Relaxed structures: Ag2SiSe3

A uniaxial stress strained Ag2SiSe3 along [010]. Positive strain is tensile. The atoms and the rest of the lattice relaxed, so that the only stress is the imposed one.

Ag2SiSe3 (P21/c), -1.2% uniaxial strain along [010], relaxed in HSE06:
{"group": "P2_1/c", "cell": {"a": 6.972, "b": 6.918, "c": 14.002, "beta": 117.98}, "sites": [["Ag", "4e", 0.0108, 0.6286, 0.8704], ["Ag", "4e", 0.2692, 0.0322, 0.2541], ["Se", "4e", 0.0508, 0.2471, 0.3437], ["Se", "4e", 0.3451, 0.677, 0.5217], ["Se", "4e", 0.3805, 0.1966, 0.6474], ["Si", "4e", 0.3416, 0.1554, 0.9969]]}

Ag2SiSe3 (P21/c), -1.2% uniaxial strain along [010], relaxed in PBEsol:
{"group": "P2_1/c", "cell": {"a": 6.741, "b": 6.784, "c": 13.692, "beta": 117.35}, "sites": [["Ag", "4e", 0.0208, 0.6388, 0.8638], ["Ag", "4e", 0.2701, 0.0476, 0.2625], ["Se", "4e", 0.0279, 0.2486, 0.3458], ["Se", "4e", 0.3445, 0.6851, 0.5279], ["Se", "4e", 0.3831, 0.188, 0.6523], ["Si", "4e", 0.3383, 0.1555, 0.9985]]}

Ag2SiSe3 (P21/c), -1.2% uniaxial strain along [010], relaxed in r2SCAN:
{"group": "P2_1/c", "cell": {"a": 6.886, "b": 6.883, "c": 13.878, "beta": 117.6}, "sites": [["Ag", "4e", 0.0147, 0.6355, 0.8663], ["Ag", "4e", 0.2656, 0.0407, 0.2589], ["Se", "4e", 0.0406, 0.249, 0.3476], ["Se", "4e", 0.3464, 0.6801, 0.5247], ["Se", "4e", 0.385, 0.1931, 0.6509], ["Si", "4e", 0.3411, 0.1554, 0.9992]]}

Ag2SiSe3 (P21/c), -2.4% uniaxial strain along [010], relaxed in HSE06:
{"group": "P2_1/c", "cell": {"a": 7.011, "b": 6.834, "c": 14.056, "beta": 117.93}, "sites": [["Ag", "4e", 0.0116, 0.6291, 0.8723], ["Ag", "4e", 0.2674, 0.0301, 0.2511], ["Se", "4e", 0.0532, 0.2483, 0.3434], ["Se", "4e", 0.3475, 0.68, 0.5224], ["Se", "4e", 0.3787, 0.1938, 0.6463], ["Si", "4e", 0.3417, 0.1558, 0.9968]]}

Ag2SiSe3 (P21/c), -2.4% uniaxial strain along [010], relaxed in PBEsol:
{"group": "P2_1/c", "cell": {"a": 6.768, "b": 6.702, "c": 13.727, "beta": 117.1}, "sites": [["Ag", "4e", 0.0223, 0.6402, 0.8647], ["Ag", "4e", 0.2694, 0.0464, 0.2608], ["Se", "4e", 0.0305, 0.2498, 0.8461], ["Se", "4e", 0.346, 0.688, 0.5286], ["Se", "4e", 0.381, 0.1849, 0.6512], ["Si", "4e", 0.3388, 0.1561, 0.9986]]}

Ag2SiSe3 (P21/c), -2.4% uniaxial strain along [010], relaxed in r2SCAN:
{"group": "P2_1/c", "cell": {"a": 6.914, "b": 6.8, "c": 13.926, "beta": 117.39}, "sites": [["Ag", "4e", 0.0156, 0.6367, 0.8678], ["Ag", "4e", 0.2647, 0.0398, 0.2575], ["Se", "4e", 0.0429, 0.2497, 0.8479], ["Se", "4e", 0.3482, 0.6831, 0.5254], ["Se", "4e", 0.3836, 0.1907, 0.6501], ["Si", "4e", 0.3414, 0.156, 0.9993]]}

Ag2SiSe3 (P21/c), -3.6% uniaxial strain along [010], relaxed in HSE06:
{"group": "P2_1/c", "cell": {"a": 7.042, "b": 6.75, "c": 14.11, "beta": 117.8}, "sites": [["Ag", "4e", 0.0119, 0.6292, 0.8745], ["Ag", "4e", 0.2661, 0.029, 0.2493], ["Se", "4e", 0.0559, 0.2496, 0.3432], ["Se", "4e", 0.3494, 0.6828, 0.5232], ["Se", "4e", 0.3776, 0.1911, 0.6454], ["Si", "4e", 0.342, 0.1566, 0.9968]]}

Ag2SiSe3 (P21/c), -3.6% uniaxial strain along [010], relaxed in PBEsol:
{"group": "P2_1/c", "cell": {"a": 6.793, "b": 6.619, "c": 13.773, "beta": 116.8}, "sites": [["Ag", "4e", 0.0232, 0.6417, 0.8659], ["Ag", "4e", 0.2686, 0.0449, 0.2595], ["Se", "4e", 0.0337, 0.2484, 0.8465], ["Se", "4e", 0.3472, 0.6907, 0.5292], ["Se", "4e", 0.3795, 0.1824, 0.6505], ["Si", "4e", 0.3395, 0.1568, 0.9987]]}

Ag2SiSe3 (P21/c), -3.6% uniaxial strain along [010], relaxed in r2SCAN:
{"group": "P2_1/c", "cell": {"a": 6.942, "b": 6.716, "c": 13.972, "beta": 117.15}, "sites": [["Ag", "4e", 0.0159, 0.638, 0.8695], ["Ag", "4e", 0.2635, 0.0384, 0.2562], ["Se", "4e", 0.0459, 0.2486, 0.8483], ["Se", "4e", 0.3498, 0.6859, 0.526], ["Se", "4e", 0.3827, 0.1886, 0.6496], ["Si", "4e", 0.3419, 0.1567, 0.9995]]}

Ag2SiSe3 (P21/c), -3.6% uniaxial strain along [010], other dimensions held, relaxed in HSE06:
{"group": "P2_1/c", "cell": {"a": 6.948, "b": 6.75, "c": 13.958, "beta": 118.15}, "sites": [["Ag", "4e", 0.015, 0.6273, 0.875], ["Ag", "4e", 0.2684, 0.0409, 0.2537], ["Se", "4e", 0.0457, 0.2473, 0.8425], ["Se", "4e", 0.3507, 0.6822, 0.5264], ["Se", "4e", 0.3803, 0.188, 0.6461], ["Si", "4e", 0.3408, 0.1561, 0.9967]]}

Ag2SiSe3 (P21/c), -3.6% uniaxial strain along [010], other dimensions held, relaxed in PBEsol:
{"group": "P2_1/c", "cell": {"a": 6.719, "b": 6.619, "c": 13.65, "beta": 117.61}, "sites": [["Ag", "4e", 0.0255, 0.6359, 0.8667], ["Ag", "4e", 0.2724, 0.0577, 0.2648], ["Se", "4e", 0.0205, 0.2435, 0.8449], ["Se", "4e", 0.3509, 0.6916, 0.5319], ["Se", "4e", 0.3811, 0.1809, 0.6509], ["Si", "4e", 0.3364, 0.1552, 0.9983]]}

Ag2SiSe3 (P21/c), -3.6% uniaxial strain along [010], other dimensions held, relaxed in r2SCAN:
{"group": "P2_1/c", "cell": {"a": 6.861, "b": 6.716, "c": 13.839, "beta": 117.83}, "sites": [["Ag", "4e", 0.0176, 0.633, 0.8705], ["Ag", "4e", 0.2656, 0.0501, 0.2611], ["Se", "4e", 0.0344, 0.2442, 0.8473], ["Se", "4e", 0.3524, 0.6865, 0.5286], ["Se", "4e", 0.3858, 0.1874, 0.6509], ["Si", "4e", 0.3399, 0.1554, 0.9996]]}
